Relaxed structures: Y2ScInN4

Biaxial strain was applied to Y2ScInN4 in the (001) plane. Positive strain is tensile. Indices refer to the conventional cell of the ordered crystal (P2/m). The atoms and the rest of the lattice relaxed, so that the only stress is the imposed one.

Y2ScInN4 (P2/m), relaxed in LDA (SIESTA):
{"group": "P2/m", "cell": {"a": 5.71, "b": 3.327, "c": 5.784, "beta": 110.47}, "sites": [["In", "1g", 0.5, 0, 0.5], ["N", "2m", 0.2564, 0, 0.7643], ["N", "2n", 0.2571, 0.5, 0.2453], ["Sc", "1e", 0.5, 0.5, 0], ["Y", "1a", 0, 0, 0], ["Y", "1f", 0, 0.5, 0.5]]}

Y2ScInN4 (P2/m), -0.8% biaxial strain in the (001) plane, relaxed in PBEsol (VASP):
{"group": "P2/m", "cell": {"a": 5.698, "b": 3.318, "c": 5.834, "beta": 110.24}, "sites": [["In", "1g", 0.5, 0, 0.5], ["N", "2m", 0.2562, 0, 0.7636], ["N", "2n", 0.2573, 0.5, 0.2465], ["Sc", "1e", 0.5, 0.5, 0], ["Y", "1a", 0, 0, 0], ["Y", "1f", 0, 0.5, 0.5]]}

Y2ScInN4 (P2/m), -0.8% biaxial strain in the (001) plane, relaxed in LDA (SIESTA):
{"group": "P2/m", "cell": {"a": 5.664, "b": 3.3, "c": 5.801, "beta": 110.25}, "sites": [["In", "1g", 0.5, 0, 0.5], ["N", "2m", 0.2567, 0, 0.7645], ["N", "2n", 0.2572, 0.5, 0.2457], ["Sc", "1e", 0.5, 0.5, 0], ["Y", "1a", 0, 0, 0], ["Y", "1f", 0, 0.5, 0.5]]}

Y2ScInN4 (P2/m), -1.6% biaxial strain in the (001) plane, relaxed in PBEsol (VASP):
{"group": "P2/m", "cell": {"a": 5.652, "b": 3.291, "c": 5.851, "beta": 110.01}, "sites": [["In", "1g", 0.5, 0, 0.5], ["N", "2m", 0.2565, 0, 0.7637], ["N", "2n", 0.2574, 0.5, 0.2468], ["Sc", "1e", 0.5, 0.5, 0], ["Y", "1a", 0, 0, 0], ["Y", "1f", 0, 0.5, 0.5]]}

Y2ScInN4 (P2/m), -1.6% biaxial strain in the (001) plane, relaxed in LDA (SIESTA):
{"group": "P2/m", "cell": {"a": 5.618, "b": 3.274, "c": 5.818, "beta": 110.0}, "sites": [["In", "1g", 0.5, 0, 0.5], ["N", "2m", 0.2571, 0, 0.7646], ["N", "2n", 0.2573, 0.5, 0.2459], ["Sc", "1e", 0.5, 0.5, 0], ["Y", "1a", 0, 0, 0], ["Y", "1f", 0, 0.5, 0.5]]}

Y2ScInN4 (P2/m), -2.4% biaxial strain in the (001) plane, relaxed in PBEsol (VASP):
{"group": "P2/m", "cell": {"a": 5.606, "b": 3.264, "c": 5.868, "beta": 109.78}, "sites": [["In", "1g", 0.5, 0, 0.5], ["N", "2m", 0.2568, 0, 0.7638], ["N", "2n", 0.2575, 0.5, 0.2471], ["Sc", "1e", 0.5, 0.5, 0], ["Y", "1a", 0, 0, 0], ["Y", "1f", 0, 0.5, 0.5]]}

Y2ScInN4 (P2/m), -2.4% biaxial strain in the (001) plane, relaxed in LDA (SIESTA):
{"group": "P2/m", "cell": {"a": 5.573, "b": 3.247, "c": 5.834, "beta": 109.77}, "sites": [["In", "1g", 0.5, 0, 0.5], ["N", "2m", 0.2574, 0, 0.7647], ["N", "2n", 0.2574, 0.5, 0.2462], ["Sc", "1e", 0.5, 0.5, 0], ["Y", "1a", 0, 0, 0], ["Y", "1f", 0, 0.5, 0.5]]}

Y2ScInN4 (P2/m), -2.4% biaxial strain in the (001) plane, other dimensions held, relaxed in PBEsol (VASP):
{"group": "P2/m", "cell": {"a": 5.606, "b": 3.264, "c": 5.801, "beta": 110.02}, "sites": [["In", "1g", 0.5, 0, 0.5], ["N", "2m", 0.257, 0, 0.7637], ["N", "2n", 0.2577, 0.5, 0.2469], ["Sc", "1e", 0.5, 0.5, 0], ["Y", "1a", 0, 0, 0], ["Y", "1f", 0, 0.5, 0.5]]}

Y2ScInN4 (P2/m), -2.4% biaxial strain in the (001) plane, other dimensions held, relaxed in LDA (SIESTA):
{"group": "P2/m", "cell": {"a": 5.573, "b": 3.247, "c": 5.767, "beta": 110.02}, "sites": [["In", "1g", 0.5, 0, 0.5], ["N", "2m", 0.2576, 0, 0.7646], ["N", "2n", 0.2577, 0.5, 0.246], ["Sc", "1e", 0.5, 0.5, 0], ["Y", "1a", 0, 0, 0], ["Y", "1f", 0, 0.5, 0.5]]}
